Crystal record: SrCa2PbTe3Se (Pm)

SrCa2PbTe3Se was built from SrCa2PbTe4 (P2/m) by replacing 25% of the Te by Se in an ordered pattern.

How was it computed?
The geometry is from r2SCAN (our DFT code, 500 eV cutoff) under symmetry constraints. Single-point runs followed with G0W0@PBEsol (VASP).

Computing times, on virtual CPUs of a shared AMD EPYC server
Method | k-points | One run
r2SCAN (our DFT code) | 3×5×3 | 66 s on 1 CPU
GLLB-SC (GPAW) | 3×5×3 | not given
r2SCAN-L (VASP) | 3×5×3 | not given
HSE06 (our DFT code) | 2×3×2 | 71 s on 1 CPU
r2SCAN50+SOC (our DFT code) | 2×3×2 | 4.7 min on 4 CPUs
G0W0@PBEsol (VASP) | 2×3×2 | not given
evGW@r2SCAN (VASP) | 2×3×2 | not given
One run is the wall time to compute the 8-atom cell from scratch, at fixed geometry with those k-points, plus any analysis of its bands, orbitals and charges, which differs between methods.

The G0W0@PBEsol gap is rough, as its basis and k-mesh aren't fully converged. Spin-orbit coupling is left out of the properties listed below, though the crystal holds Pb and Te.

Where are the atoms?
The crystal is monoclinic (Pm). Its primitive cell in JSON:
{"lattice_angstrom": [[7.8327, 0.0, 0.0177], [0.0, 4.5349, 0.0], [-2.6051, 0.0, 7.4286]], "species": ["Ca", "Ca", "Sr", "Se", "Te", "Te", "Te", "Pb"], "fractional": [[0.0166, 0.5, 0.5148], [0.4883, 0.0, 0.5089], [0.0084, 0.0, 0.9908], [0.2403, 0.0, 0.7316], [0.7472, 0.0, 0.2561], [0.2547, 0.5, 0.2614], [0.7429, 0.5, 0.7368], [0.5015, 0.5, 0.9996]]}

What does the calculation predict?
Band gap (eV): r2SCAN gives 2.45, G0W0@PBEsol gives 2.65
Formation energy (eV/atom): r2SCAN gives −1.648
Volume per atom (Å³): r2SCAN gives 33.01
Mean static permittivity: r2SCAN gives 21.8

In r2SCAN the valence edge is mainly Te p. evGW@r2SCAN tends to overestimate gaps. The self-consistent evGW@r2SCAN in the program VASP gives a band gap of 3.11 eV. r2SCAN50 typically makes a semiconductor's gap 2.2 eV too wide. The hybrid r2SCAN50+SOC in our DFT code disagrees on the band gap, giving 4.19 eV. GLLB-SC in the program GPAW disagrees on the band gap, giving 3.52 eV.

What is known of its stability?
At 0 K, r2SCAN finds no imaginary vibration at the zone centre. Its r2SCAN energy of mixing from SrCa2PbTe4 and SrCa2PbSe4 in the P2/m structure is +20 meV/atom.